Relaxed structures: FeI2

Biaxial strain was applied to a sheet of FeI2 in its plane. Positive strain is tensile. Only the atoms relaxed in the strained cells.

A sheet of FeI2, -2.4% biaxial strain in its plane, spin-polarized, relaxed in PBE (Quantum ESPRESSO):
3
Lattice="3.9321 0 0 -1.966 3.4053 0 0 0 16.2749" pbc="T T F"
I 0 2.27 6.489
Fe 0 0 8.137
I 1.966 1.135 9.786

A sheet of FeI2, -1.2% biaxial strain in its plane, spin-polarized, relaxed in PBE (Quantum ESPRESSO):
3
Lattice="3.9804 0 0 -1.9902 3.4471 0 0 0 16.2749" pbc="T T F"
I 0 2.298 6.507
Fe 0 0 8.137
I 1.99 1.149 9.768

A sheet of FeI2, +1.2% biaxial strain in its plane, spin-polarized, relaxed in PBE (Quantum ESPRESSO):
3
Lattice="4.0771 0 0 -2.0386 3.5309 0 0 0 16.2749" pbc="T T F"
I 0 2.354 6.543
Fe 0 0 8.137
I 2.039 1.177 9.732

A sheet of FeI2, +2.4% biaxial strain in its plane, spin-polarized, relaxed in PBE (Quantum ESPRESSO):
3
Lattice="4.1255 0 0 -2.0627 3.5727 0 0 0 16.2749" pbc="T T F"
I 0 2.382 6.56
Fe 0 0 8.137
I 2.063 1.191 9.715
